Relaxed structures from a DFT study of interstitial N in Y2O3 (Ia-3)

They can include metastable forms and reference structures, such as a clean host or a free molecule. Learned potentials proposed many of the starting structures, and made any amorphous part.

A periodic cell (NO96Y64, charge -1), relaxed in r2SCAN:
161
Lattice="-10.6087 -10.6087 0 -10.6087 0 -10.6087 0 -10.6087 -10.6087" pbc="T T T"
O -12.091 -11.984 -20.186
O -14.839 -14.421 -19.83
O -17.277 -16.973 -19.702
Y -12.925 -10.609 -18.588
Y -13.591 -15.906 -18.542
Y -15.929 -13.264 -18.252
Y -10.609 -7.948 -18.238
O -17.297 -14.869 -17.412
O -14.556 -11.648 -17.435
O -9.235 -9.549 -17.425
O -16.953 -19.732 -17.281
O -14.873 -17.404 -17.278
O -11.673 -12.094 -17.31
O -19.721 -17.282 -16.967
O -14.444 -14.524 -16.964
O -12.121 -9.217 -16.995
Y -13.261 -18.22 -15.9
Y -15.915 -15.908 -15.915
Y -10.599 -15.891 -15.887
Y -18.565 -13.605 -15.924
Y -13.28 -12.903 -15.927
Y -10.63 -10.595 -15.931
Y -5.312 -10.619 -15.896
Y -7.964 -8.299 -15.919
O -14.427 -19.84 -14.868
O -17.417 -17.286 -14.874
O -12.182 -14.527 -14.883
O -9.157 -11.923 -14.943
O -14.419 -9.238 -14.883
O -11.675 -17.423 -14.529
O -16.961 -14.415 -14.538
O -14.892 -12.097 -14.541
O -12.029 -11.603 -14.455
O -9.582 -9.088 -14.547
O -11.64 -6.793 -14.544
O -14.551 -16.956 -14.413
N -9.281 -14.953 -14.418
O -19.837 -14.87 -14.431
O -6.697 -9.558 -14.421
Y -15.924 -18.567 -13.608
Y -10.669 -13.232 -13.591
O -8.675 -14.117 -13.352
Y -18.223 -15.908 -13.264
Y -12.923 -15.911 -13.267
Y -13.612 -10.604 -13.262
Y -8.342 -10.611 -13.28
Y -2.997 -10.611 -13.263
Y -12.905 -5.307 -13.266
Y -10.591 -18.553 -12.922
Y -15.915 -13.26 -12.918
Y -5.295 -13.293 -12.902
Y -10.611 -7.948 -12.915
O -11.979 -20.171 -12.114
O -9.188 -17.004 -12.065
O -14.548 -14.872 -12.1
O -17.289 -11.651 -12.094
O -6.701 -11.66 -12.141
O -11.997 -9.548 -12.098
O -9.233 -6.328 -12.101
O -11.689 -14.412 -11.982
O -20.171 -12.106 -11.991
O -9.649 -11.977 -11.981
O -14.87 -9.129 -11.979
O -4.267 -9.12 -11.997
O -6.351 -6.792 -11.989
O -11.633 -3.809 -11.987
O -12.086 -17.291 -11.655
O -17.411 -14.532 -11.655
O -14.422 -11.993 -11.655
O -9.118 -9.192 -11.656
O -3.807 -11.99 -11.647
O -12.102 -6.677 -11.648
O -6.666 -14.547 -11.546
Y -7.999 -12.948 -10.712
Y -7.945 -18.24 -10.587
Y -10.584 -15.9 -10.646
Y -13.267 -13.604 -10.6
Y -18.565 -12.916 -10.605
Y -15.91 -10.618 -10.596
Y -10.609 -10.574 -10.593
Y -5.328 -10.623 -10.631
Y -13.262 -8.3 -10.602
Y -2.653 -8.301 -10.629
Y -7.96 -7.599 -10.607
Y -15.867 -5.322 -10.584
Y -10.604 -5.299 -10.6
Y -5.308 -5.301 -10.608
Y -13.246 -2.999 -10.607
O -9.12 -14.533 -9.582
O -12.114 -11.976 -9.557
O -6.803 -9.23 -9.581
O -3.811 -6.686 -9.584
O -9.107 -3.925 -9.565
O -17.399 -9.251 -9.544
O -14.386 -6.698 -9.521
O -6.377 -12.117 -9.27
O -9.564 -17.398 -9.233
O -14.876 -14.425 -9.226
O -16.954 -12.117 -9.221
O -11.672 -9.091 -9.209
O -1.046 -9.111 -9.248
O -9.568 -6.793 -9.225
O -11.981 -14.874 -9.127
O -9.235 -11.661 -9.132
O -14.537 -9.575 -9.108
O -3.934 -9.572 -9.141
O -6.681 -6.343 -9.11
O -11.974 -4.257 -9.105
O -9.226 -1.039 -9.118
Y -10.609 -13.257 -8.316
Y -15.906 -7.967 -8.281
Y -5.305 -7.964 -8.316
Y -10.595 -2.648 -8.287
Y -8.299 -15.908 -7.972
Y -7.623 -10.622 -7.986
Y -2.989 -5.309 -7.969
Y -18.219 -10.625 -7.936
Y -12.92 -10.609 -7.946
Y -8.3 -5.292 -7.931
Y -10.61 -7.944 -7.597
Y -5.311 -2.664 -7.59
O -14.534 -11.654 -6.787
O -9.235 -9.575 -6.807
O -11.988 -6.345 -6.781
O -1.371 -6.341 -6.804
O -6.678 -4.267 -6.779
O -9.565 -14.414 -6.694
O -11.649 -12.105 -6.681
O -6.352 -9.12 -6.699
O -4.238 -6.822 -6.705
O -9.546 -3.794 -6.688
O -6.808 -11.989 -6.369
O -3.792 -3.938 -6.358
O -12.103 -9.232 -6.334
O -9.115 -6.69 -6.349
O -6.787 -1.386 -6.332
Y -10.606 -15.91 -5.316
Y -13.263 -12.922 -5.304
Y -10.607 -10.609 -5.305
Y -5.313 -10.612 -5.322
Y -7.952 -8.301 -5.31
Y -2.644 -7.614 -5.311
Y -5.297 -5.33 -5.313
Y -7.948 -3 -5.205
O -9.111 -11.989 -4.266
O -6.755 -6.732 -4.268
O -1.486 -3.924 -4.264
O -9.557 -9.12 -3.927
O -6.221 -3.871 -3.929
O -4.25 -1.492 -3.918
O -11.983 -11.655 -3.81
O -6.678 -9.588 -3.819
O -3.905 -6.368 -3.811
Y -10.603 -13.263 -3.001
Y -5.287 -7.978 -3.005
Y -8.296 -10.613 -2.654
Y -7.53 -5.357 -2.596
O -3.882 -4.277 -1.481
O -6.298 -6.846 -1.341
O -9.101 -9.246 -1.04
Y -10.604 -10.608 -0.006

A periodic cell (NO96Y64, charge +1, atomic moments summing to 1.5 μB), relaxed in r2SCAN:
161
Lattice="-10.6087 -10.6087 0 -10.6087 0 -10.6087 0 -10.6087 -10.6087" pbc="T T T"
Y -15.863 -15.915 -21.155
O -12.097 -11.986 -20.179
O -14.847 -14.411 -19.821
O -17.283 -16.972 -19.703
Y -13.622 -15.911 -18.565
Y -12.92 -10.596 -18.586
Y -15.925 -13.256 -18.226
Y -10.613 -7.939 -18.239
O -17.286 -14.869 -17.41
O -14.543 -11.644 -17.424
O -9.229 -9.554 -17.421
O -16.957 -19.728 -17.281
O -14.876 -17.409 -17.275
O -11.661 -12.094 -17.305
O -19.723 -17.289 -16.968
O -12.105 -9.217 -16.981
O -14.41 -14.532 -16.943
Y -10.614 -10.584 -15.957
Y -15.905 -21.209 -15.905
Y -13.286 -18.247 -15.906
Y -21.214 -15.912 -15.913
Y -15.92 -15.91 -15.906
Y -18.568 -13.608 -15.916
Y -13.29 -12.881 -15.943
Y -7.957 -8.292 -15.913
O -14.425 -19.848 -14.859
O -17.408 -17.291 -14.865
O -12.046 -14.465 -14.857
O -14.432 -9.219 -14.887
O -9.197 -12.05 -14.84
O -11.655 -17.374 -14.569
O -16.962 -14.421 -14.532
O -14.89 -12.094 -14.539
O -12.071 -11.52 -14.478
O -9.567 -9.13 -14.544
O -11.652 -6.805 -14.538
O -14.53 -16.957 -14.414
N -9.286 -15.034 -14.354
O -19.84 -14.872 -14.422
O -6.688 -9.571 -14.418
Y -15.921 -18.564 -13.598
Y -10.842 -12.997 -13.499
Y -18.229 -15.911 -13.257
Y -12.916 -15.891 -13.264
Y -13.656 -10.572 -13.253
Y -8.312 -10.601 -13.257
Y -2.992 -10.618 -13.253
Y -12.908 -5.309 -13.256
O -9.132 -14.514 -13.211
Y -10.59 -18.556 -12.937
Y -15.925 -13.261 -12.916
Y -5.295 -13.269 -12.902
Y -10.612 -7.96 -12.919
O -11.981 -20.159 -12.118
O -9.153 -17 -12.118
O -14.547 -14.869 -12.102
O -6.698 -11.67 -12.115
O -17.295 -11.649 -12.092
O -11.991 -9.579 -12.093
O -9.238 -6.343 -12.094
O -11.714 -14.367 -11.98
O -20.175 -12.106 -11.986
O -9.614 -12.016 -11.956
O -14.875 -9.118 -11.977
O -4.258 -9.117 -11.991
O -6.35 -6.797 -11.982
O -11.644 -3.817 -11.976
O -12.076 -17.268 -11.681
O -14.422 -11.986 -11.656
O -9.11 -9.21 -11.653
O -6.714 -14.556 -11.579
O -17.416 -14.535 -11.647
O -3.816 -11.993 -11.646
O -12.1 -6.692 -11.644
Y -10.58 -15.882 -10.651
Y -7.957 -18.246 -10.578
Y -13.285 -13.596 -10.583
Y -18.571 -12.92 -10.606
Y -7.963 -12.919 -10.625
Y -15.915 -10.618 -10.597
Y -10.601 -10.567 -10.566
Y -5.312 -10.605 -10.617
Y -13.261 -8.306 -10.601
Y -2.645 -8.284 -10.624
Y -7.956 -7.603 -10.605
Y -10.61 -5.309 -10.597
Y -5.309 -5.303 -10.611
Y -13.247 -2.995 -10.609
O -9.112 -14.528 -9.58
O -12.105 -11.977 -9.556
O -17.401 -9.239 -9.553
O -6.797 -9.228 -9.569
O -3.807 -6.678 -9.574
O -14.4 -6.696 -9.535
O -9.113 -3.928 -9.539
O -9.571 -17.389 -9.251
O -14.878 -14.424 -9.22
O -16.96 -12.105 -9.223
O -6.353 -12.107 -9.243
O -11.666 -9.102 -9.212
O -1.043 -9.108 -9.247
O -9.562 -6.799 -9.213
O -11.976 -14.877 -9.133
O -9.224 -11.654 -9.111
O -14.538 -9.573 -9.111
O -3.925 -9.564 -9.135
O -6.681 -6.342 -9.101
O -11.982 -4.26 -9.09
O -9.229 -1.036 -9.113
Y -10.608 -13.261 -8.304
Y -15.906 -7.969 -8.281
Y -5.299 -7.958 -8.307
Y -10.607 -2.638 -8.302
Y -8.298 -15.907 -7.962
Y -18.22 -10.598 -7.965
Y -7.61 -10.611 -7.961
Y -2.988 -5.306 -7.964
Y -12.925 -10.611 -7.944
Y -8.295 -5.304 -7.947
Y -10.606 -7.98 -7.613
Y -5.29 -2.649 -7.619
O -14.54 -11.653 -6.792
O -9.228 -9.563 -6.8
O -12.022 -6.378 -6.831
O -1.378 -6.342 -6.8
O -6.683 -4.238 -6.791
O -9.564 -14.421 -6.689
O -11.655 -12.108 -6.682
O -6.356 -9.105 -6.687
O -4.265 -6.789 -6.688
O -9.561 -3.792 -6.637
O -6.801 -11.987 -6.354
O -12.101 -9.238 -6.335
O -9.149 -6.664 -6.329
O -3.814 -3.928 -6.346
O -6.804 -1.367 -6.342
Y -10.741 -5.323 -5.442
Y -7.916 -2.934 -5.353
Y -13.259 -12.922 -5.298
Y -10.606 -10.621 -5.302
Y -5.319 -10.607 -5.319
Y -7.963 -8.296 -5.301
Y -2.648 -7.605 -5.315
Y -5.3 -5.306 -5.313
O -9.114 -11.993 -4.26
O -1.493 -3.93 -4.257
O -6.762 -6.712 -4.246
O -9.565 -9.119 -3.932
O -6.418 -3.83 -3.904
O -4.272 -1.505 -3.925
O -11.988 -11.656 -3.808
O -6.685 -9.575 -3.818
O -3.927 -6.34 -3.814
Y -10.607 -13.267 -2.993
Y -5.272 -7.994 -3.016
Y -8.301 -10.616 -2.652
Y -7.385 -5.441 -2.518
O -3.913 -4.274 -1.483
O -6.257 -6.857 -1.315
O -9.115 -9.237 -1.042
Y -10.61 -10.608 -0.011

A periodic cell (NO96Y64, charge +3), relaxed in r2SCAN:
161
Lattice="-10.6087 -10.6087 0 -10.6087 0 -10.6087 0 -10.6087 -10.6087" pbc="T T T"
O -12.039 -12.015 -20.15
O -14.868 -14.432 -19.84
O -17.296 -16.967 -19.736
Y -13.629 -15.942 -18.559
Y -12.892 -10.608 -18.565
N -10.123 -10.609 -18.564
Y -15.911 -13.26 -18.231
O -9.382 -9.866 -17.792
O -17.285 -14.883 -17.406
O -14.5 -11.658 -17.411
O -17.005 -19.693 -17.271
O -14.881 -17.42 -17.289
O -11.644 -12.14 -17.222
O -19.763 -17.423 -17.001
O -14.418 -14.544 -16.958
O -12.038 -9.202 -16.979
Y -13.25 -18.225 -15.914
Y -15.894 -15.897 -15.914
Y -18.555 -13.603 -15.913
Y -13.302 -12.956 -15.885
Y -5.264 -10.616 -15.851
Y -10.602 -5.298 -15.887
Y -7.881 -8.216 -15.815
Y -10.756 -10.633 -15.735
O -14.415 -19.839 -14.861
O -17.402 -17.277 -14.858
O -12.098 -14.542 -14.864
O -9.15 -11.96 -14.902
O -14.398 -9.233 -14.88
O -9.553 -9.103 -14.622
O -11.652 -17.41 -14.534
O -16.95 -14.429 -14.534
O -14.869 -12.105 -14.538
O -11.651 -6.802 -14.54
O -14.533 -16.955 -14.42
O -19.833 -14.879 -14.414
O -9.219 -14.866 -14.414
O -12.016 -11.679 -14.368
O -6.665 -9.537 -14.403
Y -15.879 -18.551 -13.576
Y -10.597 -13.294 -13.586
Y -18.218 -15.913 -13.26
Y -12.92 -15.913 -13.26
Y -8.281 -10.617 -13.256
Y -3.013 -10.622 -13.272
Y -12.918 -5.304 -13.26
Y -13.622 -10.596 -13.248
Y -10.597 -18.532 -12.935
Y -15.879 -13.275 -12.944
Y -5.307 -13.267 -12.912
Y -10.604 -7.948 -12.922
O -12.016 -20.148 -12.152
O -9.219 -16.961 -12.106
O -14.533 -14.872 -12.101
O -17.274 -11.68 -12.117
O -6.669 -11.646 -12.108
O -11.978 -9.559 -12.127
O -9.224 -6.339 -12.106
O -11.652 -14.416 -11.986
O -9.548 -12.102 -12.001
O -14.864 -9.114 -11.99
O -4.261 -9.113 -11.982
O -6.342 -6.789 -11.986
O -11.65 -3.807 -11.98
O -20.162 -12.114 -11.898
O -12.097 -17.284 -11.657
O -17.402 -14.549 -11.662
O -6.79 -14.536 -11.653
O -14.415 -11.988 -11.659
O -9.106 -9.225 -11.689
O -12.082 -6.682 -11.654
O -3.789 -11.985 -11.64
Y -18.49 -13.001 -10.705
Y -15.873 -10.602 -10.669
Y -7.963 -18.221 -10.62
Y -10.601 -15.89 -10.627
Y -13.25 -13.602 -10.606
Y -7.948 -12.917 -10.604
Y -10.6 -10.614 -10.615
Y -5.299 -10.613 -10.595
Y -13.241 -8.3 -10.61
Y -2.693 -8.261 -10.635
Y -7.946 -7.615 -10.608
Y -10.602 -5.311 -10.633
Y -5.286 -5.32 -10.607
Y -13.279 -3.01 -10.62
O -9.102 -14.537 -9.558
O -12.093 -11.989 -9.566
O -17.369 -9.236 -9.589
O -6.787 -9.226 -9.563
O -14.423 -6.694 -9.572
O -3.809 -6.673 -9.563
O -9.155 -3.795 -9.52
O -1.038 -9.075 -9.299
O -9.577 -17.389 -9.245
O -14.881 -14.407 -9.232
O -17.004 -12.134 -9.25
O -6.339 -12.1 -9.231
O -11.647 -9.113 -9.239
O -9.554 -6.76 -9.237
O -11.986 -14.877 -9.118
O -9.228 -11.654 -9.121
O -14.552 -9.581 -9.116
O -3.892 -9.559 -9.109
O -6.676 -6.335 -9.114
O -12.016 -4.321 -9.12
O -9.381 -0.751 -8.724
Y -10.602 -13.265 -8.294
Y -5.303 -7.958 -8.289
Y -15.884 -7.913 -8.327
Y -10.751 -2.832 -8.233
Y -8.29 -15.913 -7.966
Y -17.846 -10.609 -7.956
Y -12.908 -10.609 -7.956
Y -7.614 -10.609 -7.956
Y -3.02 -5.276 -7.962
Y -8.29 -5.305 -7.946
Y -0.142 -7.777 -7.678
Y -10.602 -7.953 -7.617
Y -5.275 -2.696 -7.585
O -14.552 -11.637 -6.796
O -9.228 -9.564 -6.791
O -11.986 -6.341 -6.794
O -1.407 -6.288 -6.792
O -6.688 -4.251 -6.784
O -9.554 -14.458 -6.674
O -11.647 -12.105 -6.673
O -6.339 -9.118 -6.68
O -4.259 -6.786 -6.681
O -9.577 -3.829 -6.667
O -9.102 -6.681 -6.353
O -6.786 -11.991 -6.349
O -12.093 -9.23 -6.346
O -3.814 -3.915 -6.339
O -6.759 -1.374 -6.323
Y -13.241 -12.918 -5.302
Y -10.6 -10.604 -5.297
Y -5.299 -10.605 -5.317
Y -7.948 -8.301 -5.307
Y -2.671 -7.599 -5.292
Y -10.601 -5.328 -5.285
Y -5.31 -5.307 -5.292
Y -7.963 -2.997 -5.292
O -6.79 -6.682 -4.259
O -1.473 -3.927 -4.258
O -9.106 -11.993 -4.223
O -9.547 -9.116 -3.911
O -6.35 -3.801 -3.925
O -4.255 -1.495 -3.922
O -11.978 -11.659 -3.785
O -6.669 -9.572 -3.804
O -3.923 -6.347 -3.81
Y -10.604 -13.27 -2.989
Y -5.307 -7.951 -2.999
Y -8.281 -10.601 -2.655
Y -7.601 -5.304 -2.651
O -3.923 -4.262 -1.493
O -6.35 -6.809 -1.378
O -9.15 -9.258 -1.01
Y -10.756 -10.584 -0.175
Y -5.31 -5.302 -0.011

A periodic cell (NO96Y64, charge -2, atomic moments summing to 0.8 μB), relaxed in r2SCAN:
161
Lattice="-10.6087 -10.6087 0 -10.6087 0 -10.6087 0 -10.6087 -10.6087" pbc="T T T"
O -12.092 -11.985 -20.168
O -14.839 -14.438 -19.826
O -17.287 -16.981 -19.737
Y -12.908 -10.615 -18.568
Y -13.594 -15.901 -18.532
Y -15.905 -13.275 -18.229
Y -10.603 -7.956 -18.224
O -17.288 -14.874 -17.401
O -14.528 -11.651 -17.41
O -9.229 -9.571 -17.408
O -16.967 -19.73 -17.279
O -11.647 -12.111 -17.29
O -14.886 -17.417 -17.227
O -19.706 -17.298 -16.967
O -12.084 -9.245 -16.981
O -14.433 -14.527 -16.923
Y -13.261 -18.224 -15.904
Y -15.912 -15.916 -15.9
Y -18.564 -13.604 -15.915
Y -13.268 -12.911 -15.909
Y -10.611 -10.609 -15.911
Y -7.955 -8.307 -15.911
Y -10.615 -5.307 -15.902
O -14.416 -19.839 -14.864
O -17.403 -17.303 -14.864
O -12.115 -14.541 -14.872
O -9.117 -11.992 -14.87
O -14.385 -9.212 -14.869
O -11.657 -17.41 -14.527
O -16.954 -14.417 -14.534
O -14.877 -12.105 -14.536
O -9.546 -9.136 -14.543
O -11.62 -6.841 -14.546
O -14.536 -16.961 -14.397
O -19.822 -14.881 -14.421
O -9.255 -14.865 -14.43
O -11.982 -11.664 -14.43
O -6.677 -9.577 -14.413
Y -15.909 -18.577 -13.603
Y -10.615 -13.264 -13.608
Y -18.201 -15.918 -13.263
Y -12.918 -15.918 -13.258
Y -13.618 -10.619 -13.255
Y -8.312 -10.61 -13.255
Y -3.007 -10.631 -13.264
Y -12.962 -5.438 -13.18
Y -5.388 -13.234 -12.971
Y -10.622 -18.573 -12.915
Y -15.912 -13.266 -12.913
Y -10.571 -7.957 -12.905
O -12.001 -20.186 -12.106
O -9.304 -16.947 -12.111
O -14.536 -14.886 -12.107
O -17.303 -11.682 -12.105
O -6.713 -11.619 -12.072
O -11.999 -9.554 -12.132
O -14.482 -6.656 -12.06
O -9.152 -6.351 -12.096
O -11.657 -14.423 -11.99
O -20.178 -12.107 -11.99
O -9.582 -12.103 -11.989
O -14.941 -9.292 -12.021
O -4.269 -9.133 -11.986
O -6.317 -6.808 -11.983
O -11.597 -3.835 -11.967
O -6.839 -14.544 -11.687
O -3.816 -11.991 -11.653
O -12.124 -17.299 -11.648
O -17.403 -14.544 -11.649
O -14.424 -12.036 -11.648
O -9.105 -9.237 -11.643
O -11.867 -6.725 -11.577
Y -13.382 -8.152 -10.748
Y -15.793 -5.436 -10.731
Y -7.987 -18.236 -10.598
Y -15.908 -15.917 -10.612
Y -10.622 -15.915 -10.606
Y -13.261 -13.613 -10.612
Y -18.568 -12.92 -10.614
Y -7.963 -12.931 -10.611
Y -15.915 -10.632 -10.6
Y -10.646 -10.577 -10.607
Y -5.304 -10.63 -10.603
Y -2.655 -8.315 -10.616
Y -7.937 -7.62 -10.606
Y -10.551 -5.298 -10.604
Y -13.244 -3.01 -10.598
O -9.13 -14.534 -9.563
O -12.112 -11.984 -9.571
O -17.425 -9.249 -9.556
O -6.793 -9.246 -9.563
O -3.804 -6.688 -9.593
O -9.072 -3.916 -9.532
O -14.395 -6.701 -9.368
O -9.588 -17.39 -9.223
O -14.874 -14.421 -9.243
O -16.979 -12.126 -9.223
O -6.354 -12.113 -9.224
O -11.653 -9.1 -9.234
O -1.036 -9.114 -9.242
O -9.517 -6.808 -9.21
O -11.99 -14.858 -9.114
O -9.239 -11.643 -9.113
O -14.557 -9.559 -9.138
O -3.917 -9.578 -9.119
O -6.668 -6.353 -9.116
O -11.956 -4.265 -9.096
O -9.234 -1.038 -9.121
Y -10.611 -13.25 -8.298
Y -15.914 -7.954 -8.278
Y -5.297 -7.966 -8.318
Y -10.598 -2.656 -8.299
Y -8.283 -15.915 -7.973
Y -18.224 -10.614 -7.958
Y -12.927 -10.571 -7.99
Y -2.998 -5.305 -7.972
Y -7.613 -10.614 -7.946
Y -8.289 -5.314 -7.947
Y -10.609 -7.964 -7.622
Y -5.301 -2.644 -7.62
O -14.537 -11.636 -6.812
O -9.224 -9.566 -6.79
O -4.263 -6.793 -6.756
O -11.977 -6.358 -6.778
O -1.366 -6.343 -6.822
O -6.691 -4.234 -6.834
O -9.558 -14.417 -6.687
O -11.655 -12.093 -6.687
O -6.34 -9.11 -6.688
O -9.578 -3.824 -6.682
O -3.805 -3.908 -6.39
O -6.791 -11.984 -6.341
O -12.105 -9.228 -6.344
O -9.105 -6.681 -6.327
O -6.798 -1.374 -6.344
Y -13.255 -12.934 -5.299
Y -15.905 -10.607 -5.315
Y -10.608 -10.61 -5.306
Y -5.3 -10.574 -5.277
Y -7.92 -8.294 -5.271
Y -2.649 -7.602 -5.343
Y -10.61 -5.315 -5.301
Y -5.304 -5.294 -5.34
Y -7.97 -2.996 -5.322
O -9.116 -11.99 -4.266
O -6.763 -6.661 -4.268
O -1.462 -3.926 -4.292
O -3.857 -6.271 -4.055
O -6.39 -3.801 -3.966
O -4.271 -1.473 -3.951
O -9.568 -9.111 -3.924
O -11.99 -11.654 -3.808
O -6.676 -9.566 -3.808
Y -10.625 -13.293 -2.998
Y -5.158 -7.803 -2.888
Y -8.284 -10.602 -2.661
Y -7.649 -5.315 -2.653
N -3.91 -4.101 -1.589
O -6.55 -6.835 -1.4
O -9.138 -9.243 -1.049
Y -0.002 -0.012 -0.014

A periodic cell (NO96Y64, atomic moments summing to 0.8 μB), relaxed in r2SCAN:
161
Lattice="-10.6087 -10.6087 0 -10.6087 0 -10.6087 0 -10.6087 -10.6087" pbc="T T T"
O -12.09 -11.992 -20.17
O -14.841 -14.419 -19.824
O -17.281 -16.971 -19.704
Y -12.92 -10.603 -18.58
Y -13.603 -15.904 -18.545
Y -15.929 -13.261 -18.241
Y -10.608 -7.942 -18.241
O -17.295 -14.871 -17.409
O -14.551 -11.645 -17.429
O -9.229 -9.555 -17.421
O -16.951 -19.735 -17.28
O -14.867 -17.409 -17.274
O -11.661 -12.097 -17.298
O -19.722 -17.289 -16.965
O -14.438 -14.528 -16.956
O -12.104 -9.219 -16.979
Y -13.271 -18.23 -15.893
Y -15.92 -15.911 -15.909
Y -10.675 -15.915 -15.94
Y -18.566 -13.608 -15.917
Y -13.293 -12.896 -15.933
Y -10.613 -10.591 -15.938
Y -5.301 -10.609 -15.893
Y -7.958 -8.298 -15.915
O -14.423 -19.844 -14.86
O -17.413 -17.291 -14.866
O -12.162 -14.513 -14.871
O -9.146 -11.995 -14.875
O -14.425 -9.229 -14.887
O -11.653 -17.392 -14.534
O -16.961 -14.42 -14.532
O -14.893 -12.095 -14.538
O -12.043 -11.568 -14.467
O -9.573 -9.108 -14.542
O -11.645 -6.797 -14.538
O -14.545 -16.963 -14.412
O -19.838 -14.873 -14.424
O -6.687 -9.562 -14.419
N -9.288 -14.93 -14.314
Y -15.922 -18.566 -13.598
Y -10.74 -13.144 -13.573
Y -18.225 -15.911 -13.258
Y -12.939 -15.906 -13.254
Y -13.629 -10.592 -13.259
Y -8.322 -10.597 -13.26
Y -2.994 -10.615 -13.253
Y -12.904 -5.306 -13.257
O -9.003 -14.443 -13.082
Y -10.592 -18.571 -12.918
Y -15.92 -13.261 -12.914
Y -5.288 -13.277 -12.896
Y -10.611 -7.951 -12.911
O -11.983 -20.176 -12.104
O -9.171 -17.036 -12.102
O -14.559 -14.874 -12.094
O -17.292 -11.654 -12.09
O -6.694 -11.661 -12.126
O -11.995 -9.559 -12.097
O -9.233 -6.335 -12.094
O -11.722 -14.394 -11.992
O -20.171 -12.113 -11.981
O -9.629 -11.984 -11.978
O -14.869 -9.124 -11.981
O -4.262 -9.119 -11.99
O -6.35 -6.795 -11.981
O -11.635 -3.813 -11.978
O -12.08 -17.285 -11.662
O -14.422 -11.989 -11.655
O -17.417 -14.535 -11.646
O -6.674 -14.548 -11.568
O -3.808 -11.992 -11.641
O -9.114 -9.196 -11.65
O -12.098 -6.68 -11.642
Y -10.568 -15.88 -10.676
Y -7.982 -12.935 -10.675
Y -7.951 -18.251 -10.583
Y -13.275 -13.603 -10.594
Y -18.564 -12.92 -10.598
Y -15.91 -10.616 -10.601
Y -10.607 -10.573 -10.582
Y -5.314 -10.614 -10.615
Y -13.261 -8.302 -10.602
Y -2.647 -8.295 -10.62
Y -7.958 -7.602 -10.602
Y -15.864 -5.317 -10.567
Y -10.604 -5.305 -10.594
Y -5.313 -5.303 -10.601
Y -13.244 -2.999 -10.601
Y -10.608 -0.005 -10.611
O -9.113 -14.529 -9.58
O -12.111 -11.979 -9.555
O -6.798 -9.229 -9.572
O -3.811 -6.684 -9.574
O -17.4 -9.249 -9.544
O -14.388 -6.694 -9.523
O -9.11 -3.926 -9.536
O -6.369 -12.113 -9.257
O -9.569 -17.39 -9.248
O -14.873 -14.426 -9.22
O -16.951 -12.109 -9.218
O -11.666 -9.092 -9.206
O -1.043 -9.114 -9.242
O -9.563 -6.796 -9.212
O -11.972 -14.88 -9.138
O -9.23 -11.662 -9.124
O -14.535 -9.575 -9.108
O -3.927 -9.566 -9.129
O -6.685 -6.344 -9.097
O -11.973 -4.26 -9.091
O -9.229 -1.044 -9.107
Y -10.609 -13.263 -8.309
Y -15.905 -7.966 -8.283
Y -5.302 -7.962 -8.306
Y -10.602 -2.647 -8.285
Y -8.303 -15.909 -7.969
Y -18.219 -10.613 -7.951
Y -7.62 -10.617 -7.974
Y -2.982 -5.309 -7.969
Y -12.916 -10.609 -7.946
Y -8.299 -5.305 -7.935
Y -10.608 -7.958 -7.596
Y -5.29 -2.657 -7.609
O -14.536 -11.652 -6.787
O -9.232 -9.567 -6.801
O -11.994 -6.344 -6.779
O -1.373 -6.343 -6.801
O -6.68 -4.249 -6.784
O -9.565 -14.418 -6.689
O -11.65 -12.105 -6.678
O -6.355 -9.115 -6.69
O -4.253 -6.799 -6.691
O -9.553 -3.801 -6.627
O -6.807 -11.99 -6.362
O -3.798 -3.931 -6.351
O -12.103 -9.23 -6.33
O -9.134 -6.672 -6.327
O -6.797 -1.385 -6.333
Y -10.604 -15.911 -5.31
Y -13.256 -12.92 -5.297
Y -10.603 -10.614 -5.301
Y -5.319 -10.612 -5.319
Y -7.958 -8.301 -5.3
Y -2.643 -7.608 -5.311
Y -5.291 -5.311 -5.309
Y -7.918 -2.958 -5.309
O -9.112 -11.992 -4.258
O -6.746 -6.721 -4.273
O -1.486 -3.927 -4.258
O -9.561 -9.124 -3.924
O -6.352 -3.826 -3.912
O -4.257 -1.5 -3.92
O -11.983 -11.655 -3.806
O -6.681 -9.581 -3.815
O -3.915 -6.347 -3.812
Y -10.602 -13.266 -2.994
Y -5.278 -7.985 -3.01
Y -8.296 -10.618 -2.647
Y -7.461 -5.399 -2.567
O -3.892 -4.273 -1.482
O -6.283 -6.851 -1.334
O -9.108 -9.257 -1.032
